Computed properties of Cd5ZnS5Se (P31m)

Cd5ZnS5Se was modelled from Cd5HgS5Se (P31m; itself made from CdS by substitution) by replacing Hg by Zn.

r2SCAN: meta-GGA DFT (our DFT code), gave the structure
PBE0: hybrid DFT (VASP), at the r2SCAN geometry
PBEsol: plane-wave DFT (our DFT code), relaxed for itself

Computing times, on virtual CPUs of a shared Intel Xeon (Granite Rapids) server
Method | k-points | One run
r2SCAN (our DFT code) | 4×4×4 | 1.8 min on 2 CPUs
r2SCAN (VASP) | 4×4×4 | not given
PBEsol (our DFT code) | 4×4×4 | 94 s on 1 CPU
rSCAN (VASP) | 4×4×4 | not given
PBE0 (VASP) | 2×2×2 | not given
One run is the wall time to compute the 12-atom cell from scratch, at fixed geometry with those k-points, plus any analysis of its bands, orbitals and charges, which differs between methods.

The formation energy's elemental references include the S8 molecule.

The crystal is trigonal (P31m). Its primitive cell in extended XYZ format, in Å:
12
Lattice="7.1416 0 0 -3.5708 6.1848 0 0 0 6.7585" pbc="T T T"
S -1.128 1.954 2.586
S 0 4.123 5.941
S 2.256 0 2.586
S 3.571 2.062 5.941
S 2.443 4.231 2.586
Se 0 0 5.736
Cd -1.198 2.075 0.043
Cd 0 4.123 3.392
Cd 2.396 0 0.043
Cd 3.571 2.062 3.392
Cd 2.373 4.109 0.043
Zn 0 0 3.274

Zn has 3 S at 2.36 and 1 Se at 2.46 Å.

Band gap (eV): r2SCAN gives 1.58, PBE0 gives 2.87, PBEsol gives 1.03
Formation energy (eV/atom): r2SCAN gives −0.832, PBEsol gives −0.651
Volume per atom (Å³): r2SCAN gives 24.88, PBEsol gives 24.24
Bulk modulus (GPa): r2SCAN gives 61, PBEsol gives 62
Harmonic-mean electron mass (m_e): r2SCAN gives 0.152, PBEsol gives 0.114
Harmonic-mean hole mass (m_e): r2SCAN gives 0.41, PBEsol gives 0.32

In r2SCAN the gap is direct; the valence edge is mainly S p and Se p; the conduction edge is mainly Cd s and S s.

At 0 K, PBEsol finds no imaginary vibration at the zone centre.